Relaxed structures: LaAlGe

The outermost plane of Al on both faces of a (110) film of LaAlGe was replaced by Ga, In or Sn. The film has 15 atoms in its cell. They relaxed, at the in-plane lattice that an earlier step gave it.

A (110) film of LaAlGe, about 8 Å thick, with Sn for the outermost Al, relaxed in PBEsol (Quantum ESPRESSO):
15
Lattice="6.0991 0 0 -3.0495 7.3874 0 0 0 19.0069" pbc="T T F"
Sn -1.786 4.985 6.29
Ge 4.754 2.39 6.549
La 1.383 3.655 6.502
Al 2.993 1.229 7.808
Ge 0.015 6.136 7.947
La 6.078 0.04 8.029
Ge 1.525 2.434 9.503
La -1.525 3.693 9.503
Al 1.525 4.912 9.503
La 3.071 0.04 10.978
Ge 3.034 6.136 11.06
Al 0.056 1.229 11.199
Ge 4.394 2.39 12.458
La 1.667 3.655 12.505
Sn -1.264 4.985 12.717
